Relaxed structures: PtNiGeSi

One point defect at a time was put into PtNiGeSi: Pt vacancy; Ge-on-Pt antisite. The perfect cell has 32 atoms. Its lattice was held, and the atoms relaxed.

A neutral Pt vacancy in PtNiGeSi (P21/m), 32-atom cell, relaxed in PBE:
31
Lattice="-5.3813 0 -6.0921 5.376 0 -6.0872 5.3786 -7.1514 0.0025" pbc="T T T"
Pt -0.036 -0.833 -11.056
Ni 2.688 -4.565 -10.436
Ge 1.168 -2.687 -9.656
Ge 6.508 -6.257 -9.633
Ge 4.248 -4.427 -8.621
Ge -1.13 -0.936 -8.624
Ni 2.689 -6.257 -7.816
Ni 8.043 -6.257 -7.805
Ni 2.685 -2.663 -7.806
Pt 5.39 -6.257 -7.253
Pt 0.009 -2.809 -7.267
Pt 5.388 -2.554 -7.265
Si 1.764 -4.492 -6.607
Si 7.13 -4.463 -6.565
Si -3.615 -0.872 -6.609
Si 1.751 -0.9 -6.568
Si 9.091 -6.257 -5.719
Si 3.599 -6.257 -5.609
Si -1.769 -2.716 -5.58
Si 3.61 -2.648 -5.577
Pt -0.033 -4.531 -4.966
Pt 5.347 -4.442 -4.952
Pt -0.032 -0.922 -4.955
Ni 2.677 -4.461 -4.351
Ni -2.702 -0.903 -4.353
Ni 2.691 -0.799 -4.347
Ge 1.171 -2.676 -3.567
Ge 6.411 -6.257 -3.401
Ge 4.26 -4.635 -2.498
Ge -1.119 -0.729 -2.5
Ni 2.688 -2.701 -1.717

A neutral Ge-on-Pt antisite in PtNiGeSi (P21/m), 32-atom cell, relaxed in PBE:
32
Lattice="-5.3813 0 -6.0921 5.376 0 -6.0872 5.3786 -7.1514 0.0025" pbc="T T T"
Pt -0.04 -0.825 -11.039
Ni 2.697 -4.292 -10.507
Ge 1.065 -2.668 -9.654
Ge 6.564 -6.257 -9.597
Ge 4.131 -4.501 -8.612
Ge -1.247 -0.862 -8.615
Ni 2.706 -2.622 -7.927
Ni 8.047 -6.257 -7.715
Ni 2.531 -6.257 -7.619
Pt 5.348 -6.257 -7.256
Pt 0.048 -2.656 -7.253
Pt 5.426 -2.707 -7.251
Si 7.142 -4.459 -6.597
Si 1.763 -0.905 -6.6
Si 1.84 -4.313 -6.535
Si -3.539 -1.051 -6.537
Si 3.65 -2.722 -5.65
Si -1.728 -2.642 -5.653
Si 3.571 -6.257 -5.531
Si 8.862 -6.257 -5.486
Pt -0.037 -4.539 -4.95
Pt 5.356 -4.536 -4.909
Pt -0.023 -0.827 -4.912
Ni 2.7 -1.072 -4.418
Ni 2.659 -4.419 -4.333
Ni -2.72 -0.945 -4.336
Ge 6.85 -6.257 -3.673
Ge 1.068 -2.696 -3.565
Ge 4.248 -4.467 -2.55
Ge -1.131 -0.896 -2.552
Ni 2.709 -2.742 -1.837
Ge 5.454 -6.257 -1.162
